Relaxed structures: Cu2ZnSnS4

In Cu2ZnSnS4, a fraction x of the Cu atoms was replaced by Ag. Every composition used one cell of 16 atoms with 4 of these sites, and the atoms and the lattice relaxed.

Cu2ZnSnS4 (Pmc21), relaxed in PBEsol:
{"group": "Pmc2_1", "cell": {"a": 7.565, "b": 6.564, "c": 6.278}, "sites": [["Cu", "4c", 0.2412, 0.1688, 0.5098], ["S", "2a", 0, 0.3285, 0.6382], ["S", "2b", 0.5, 0.3072, 0.6228], ["S", "4c", 0.2362, 0.1527, 0.1485], ["Sn", "2b", 0.5, 0.3229, 0.0219], ["Zn", "2a", 0, 0.3499, 0.0015]]}

Cu2ZnSnS4 (Pmc21), relaxed in r2SCAN+SOC:
{"group": "Pmc2_1", "cell": {"a": 7.615, "b": 6.619, "c": 6.323}, "sites": [["Cu", "4c", 0.2404, 0.1683, 0.5099], ["S", "2a", 0, 0.33, 0.6392], ["S", "2b", 0.5, 0.3135, 0.6261], ["S", "4c", 0.2387, 0.155, 0.1468], ["Sn", "2b", 0.5, 0.322, 0.0217], ["Zn", "2a", 0, 0.351, 0.0008]]}

Cu3AgZn2Sn2S8 (P1), relaxed in PBEsol:
16
Lattice="7.6384 0.0015 0.0002 0.0013 6.6499 -0.0104 0.0002 -0.0099 6.35" pbc="T T T"
Zn 7.612 2.358 0.01
Ag 1.806 5.581 0.002
Cu 5.81 5.601 0.029
Sn 3.873 2.186 0.144
S 3.945 4.572 0.82
S 7.5 4.425 0.918
S 5.837 1.024 0.961
S 1.831 1.238 0.994
Cu 5.799 1.149 3.246
Zn 7.598 4.328 3.189
Cu 1.853 1.248 3.268
Sn 3.842 4.525 3.313
S 1.803 5.693 3.887
S 3.841 2.091 3.978
S 7.621 2.214 4.073
S 5.827 5.68 4.119

Cu3AgZn2Sn2S8 (P1), relaxed in r2SCAN+SOC:
16
Lattice="7.6899 0.0072 -0.0094 0.0062 6.7171 -0.0065 -0.0079 -0.0062 6.3993" pbc="T T T"
Zn 7.669 2.393 0.001
Ag 1.765 5.666 -0.004
Cu 5.843 5.662 0.024
Sn 3.907 2.214 0.145
S 3.96 4.586 0.842
S 5.862 1.048 0.948
S 7.53 4.455 0.931
S 1.871 1.282 0.997
Zn 7.654 4.365 3.205
Cu 5.857 1.154 3.262
Cu 1.869 1.261 3.298
Sn 3.875 4.578 3.327
S 1.843 5.734 3.892
S 3.875 2.162 4.032
S 7.679 2.251 4.107
S 5.85 5.724 4.137

CuAgZnSnS4 (P21), relaxed in r2SCAN:
{"group": "P2_1", "cell": {"a": 6.822, "b": 6.49, "c": 7.751, "beta": 90.35}, "sites": [["Ag", "2a", 0.1606, 0.4998, 0.2251], ["Cu", "2a", 0.1779, 0.4887, 0.7558], ["S", "2a", 0.1464, 0.8881, 0.2383], ["S", "2a", 0.1823, 0.8421, 0.756], ["S", "2a", 0.3273, 0.3609, 0.5104], ["S", "2a", 0.3436, 0.347, 0.9803], ["Sn", "2a", 0.326, 0.9766, 0.4965], ["Zn", "2a", 0.355, 0.9957, 0.9979]]}

CuAgZnSnS4 (P21), relaxed in PBEsol:
{"group": "P2_1", "cell": {"a": 6.736, "b": 6.433, "c": 7.705, "beta": 90.15}, "sites": [["Ag", "2a", 0.1654, 0.4979, 0.2345], ["Cu", "2a", 0.1778, 0.4894, 0.758], ["S", "2a", 0.1448, 0.8832, 0.2357], ["S", "2a", 0.1777, 0.8416, 0.7594], ["S", "2a", 0.3211, 0.3648, 0.5127], ["S", "2a", 0.3404, 0.3498, 0.9839], ["Sn", "2a", 0.325, 0.9761, 0.4967], ["Zn", "2a", 0.3534, 0.996, 0.9981]]}

CuAgZnSnS4 (P21), relaxed in r2SCAN+SOC:
{"group": "P2_1", "cell": {"a": 6.821, "b": 6.489, "c": 7.75, "beta": 90.34}, "sites": [["Ag", "2a", 0.1606, 0.4998, 0.2254], ["Cu", "2a", 0.1778, 0.4887, 0.7558], ["S", "2a", 0.1465, 0.888, 0.2383], ["S", "2a", 0.1823, 0.8421, 0.756], ["S", "2a", 0.3273, 0.3609, 0.5104], ["S", "2a", 0.3435, 0.3471, 0.9804], ["Sn", "2a", 0.326, 0.9765, 0.4966], ["Zn", "2a", 0.3551, 0.9957, 0.9979]]}

CuAg3Zn2Sn2S8 (P1), relaxed in PBEsol:
16
Lattice="7.7196 -0.0088 -0.0056 -0.0075 6.8723 0.0059 -0.0046 0.0057 6.5121" pbc="T T T"
Zn 7.671 2.448 0.037
Ag 1.806 5.714 0.014
Sn 3.884 2.281 0.17
S 1.841 1.2 0.823
S 3.892 4.622 0.927
S 7.684 4.47 1.026
S 5.86 1.207 1.051
Cu 5.851 1.248 3.331
Ag 1.815 1.277 3.317
Zn 7.686 4.44 3.292
Sn 3.906 4.656 3.411
S 5.885 5.928 4.014
S 1.847 5.724 4.059
S 3.978 2.273 4.17
S 7.565 2.378 4.265
Ag 5.936 5.84 6.476

CuAg3Zn2Sn2S8 (P1), relaxed in r2SCAN+SOC:
16
Lattice="7.761 -0.0159 -0.0137 -0.0138 6.9807 0.018 -0.0113 0.0172 6.569" pbc="T T T"
Zn 7.713 2.49 0.037
Ag 1.764 5.838 0.023
Sn 3.911 2.33 0.172
S 1.877 1.248 0.81
S 3.906 4.651 0.959
S 5.87 1.246 1.05
S 7.72 4.504 1.052
Ag 1.769 1.26 3.35
Zn 7.727 4.487 3.322
Cu 5.879 1.261 3.361
Sn 3.932 4.723 3.432
S 5.895 6.004 4.022
S 1.88 5.776 4.083
S 3.988 2.364 4.236
S 7.583 2.432 4.318
Ag 6.014 5.97 6.526

Ag2ZnSnS4 (Pmc21), relaxed in PBEsol:
{"group": "Pmc2_1", "cell": {"a": 7.706, "b": 7.028, "c": 6.602}, "sites": [["Ag", "4c", 0.2312, 0.1712, 0.5016], ["S", "2a", 0, 0.3566, 0.6638], ["S", "2b", 0.5, 0.3381, 0.6485], ["S", "4c", 0.2397, 0.1662, 0.1259], ["Sn", "2b", 0.5, 0.3304, 0.0257], ["Zn", "2a", 0, 0.3569, 0.0082]]}

Ag2ZnSnS4 (Pmc21), relaxed in r2SCAN+SOC:
{"group": "Pmc2_1", "cell": {"a": 7.733, "b": 7.172, "c": 6.661}, "sites": [["Ag", "4c", 0.2233, 0.1662, 0.5018], ["S", "2a", 0, 0.3617, 0.667], ["S", "2b", 0.5, 0.3459, 0.6523], ["S", "4c", 0.2424, 0.1705, 0.1223], ["Sn", "2b", 0.5, 0.3326, 0.0247], ["Zn", "2a", 0, 0.3585, 0.0089]]}
